Computed properties of Au4AlGa3O8 (P1)

This crystal was modelled from AgAlO2 (Pna21) by replacing Ag by Cu, then replacing 75% of the Al by Ga in an ordered pattern, then replacing Cu by Au.

Method
Structure relaxed by r2SCAN in the program VASP. Also run on that structure: G0W0@HSE06 (VASP).

Computing times, on virtual CPUs of a shared AMD EPYC server
Method | k-points | One run
r2SCAN (VASP) | 5×4×5 | 5.1 min on 8 CPUs
r2SCAN+rVV10 (VASP) | 5×4×5 | 7.6 min on 6 CPUs
TASK (VASP) | 5×4×5 | 4.8 min on 6 CPUs
HSE12 (VASP) | 3×2×3 | 7.7 min on 16 CPUs
HSE06 (VASP) | 3×2×3 | 6.9 min on 16 CPUs
G0W0@HSE06 (VASP) | 2×2×2 | 41 min on 16 CPUs
evGW0@PBEsol (VASP) | 2×2×2 | 15 min on 16 CPUs
One run is the wall time to compute the 16-atom cell from scratch, at fixed geometry with those k-points, plus any analysis of its bands, orbitals and charges, which differs between methods.

The G0W0@HSE06 gap is rough, as its basis and k-mesh aren't fully converged.

Properties
Band gap (eV): r2SCAN gives 0.32, G0W0@HSE06 gives 1.60
Formation energy (eV/atom): r2SCAN gives −1.257
Volume per atom (Å³): r2SCAN gives 14.55
Harmonic-mean electron mass (m_e): r2SCAN gives 0.889

In r2SCAN the gap is direct; the valence edge is mainly Au d and O p. The self-consistent evGW0@PBEsol in the program VASP gives a band gap of 1.13 eV. The machine-learned potential MACE-MPA-0 disagrees on the volume per atom, giving 16.50 Å³.

Stability
At 0 K, the machine-learned potential MACE-MPA-0 finds no imaginary vibration in a supercell of 64 atoms.

Structure
The crystal is triclinic (P1). Its primitive cell in POSCAR format:
Au4AlGa3O8
1.0
5.6023 -0.0109 -0.0234
-0.0103 7.2793 -0.0014
-0.0231 -0.0002 5.7106
O Ga Al Au
8 3 1 4
Direct
0.9989 0.5817 0.3003
0.9874 0.4186 0.801
0.4914 0.0788 0.7839
0.5034 0.9275 0.3008
0.1278 0.1676 0.4256
0.8885 0.8411 0.924
0.3884 0.6652 0.9248
0.6141 0.3201 0.4195
0.0662 0.626 0.9879
0.9325 0.3715 0.4859
0.5659 0.881 0.9877
0.4346 0.1227 0.4833
0.0677 0.225 0.0626
0.9335 0.7752 0.5633
0.4336 0.7241 0.5578
0.5661 0.274 0.051